Relaxed structures: NbCl3I

In NbCl3I, one Cl atom in 18 (2-fold site) was replaced by Se or Te. All runs used one cell of 30 atoms, in which the atoms and the lattice relaxed.

NbCl3I (C2/m), relaxed in rVV10:
{"group": "C2/m", "cell": {"a": 12.633, "b": 7.162, "c": 8.127, "beta": 129.68}, "sites": [["Cl", "4i", 0.1714, 0.5, 0.1649], ["Cl", "8j", 0.0071, 0.2398, 0.2948], ["I", "4i", 0.2339, 0, 0.2234], ["Nb", "4g", 0, 0.2245, 0]]}

Se substituting for Cl (2-fold site) in NbCl3I (C2/m), 1 in 18, spin-polarized, relaxed in rVV10:
30
Lattice="-5.3089 0 6.1125 7.2763 0 6.3243 -6.2926 10.9125 -0.1059" pbc="T T T"
Cl -5.013 7.328 1.003
Cl -1.525 1.743 1.767
Cl -1.542 5.515 1.758
Cl -3.79 5.514 4.336
Cl -3.779 1.743 4.352
Cl -3.736 9.028 4.403
Cl 2.557 1.885 4.509
I -6.948 7.283 4.693
I 5.563 0 4.842
I -0.656 3.63 4.799
Se -0.58 0 4.862
Cl -0.264 7.319 5.139
Nb -5.399 9.332 6.033
Nb -5.306 1.602 6.116
Nb 0.894 1.58 6.139
Nb -5.266 5.508 6.15
Nb 0.987 9.31 6.222
Nb 1.026 5.405 6.256
Cl -4.029 3.585 7.222
Cl 2.345 0 7.395
I -3.655 7.271 7.544
I -3.581 0 7.61
I 2.637 3.641 7.649
Cl -6.774 9.03 7.913
Cl -0.481 1.883 8.019
Cl -0.558 5.398 7.977
Cl -0.541 9.169 7.986
Cl -2.806 5.399 10.554
Cl -2.795 9.169 10.57
Cl 0.72 3.593 11.357

Te substituting for Cl (2-fold site) in NbCl3I (C2/m), 1 in 18, spin-polarized, relaxed in rVV10:
30
Lattice="-5.3107 0 6.1155 7.2931 0 6.3395 -6.3019 11.009 -0.112" pbc="T T T"
Cl -5.025 7.435 0.994
Cl -1.549 1.782 1.743
Cl -1.52 5.52 1.779
Cl -3.811 1.781 4.333
Cl -3.771 5.518 4.354
Cl -3.727 9.113 4.417
Cl 2.575 1.896 4.529
Te -0.738 0 4.73
I -6.9 7.316 4.742
I 5.561 0 4.844
I -0.598 3.693 4.854
Cl -0.267 7.395 5.141
Nb -5.326 1.594 6.104
Nb -5.354 9.478 6.076
Nb 0.948 1.531 6.188
Nb -5.263 5.497 6.158
Nb 0.976 9.415 6.216
Nb 1.039 5.512 6.269
Cl -4.033 3.574 7.222
Cl 2.416 0 7.454
I -3.675 7.302 7.528
I -3.597 0 7.6
I 2.627 3.707 7.64
Cl -6.758 9.116 7.926
Cl -0.457 1.893 8.038
Cl -0.529 5.489 8.007
Cl -0.558 9.227 7.971
Cl -2.78 5.491 10.582
Cl -2.82 9.227 10.56
Cl 0.724 3.614 11.368
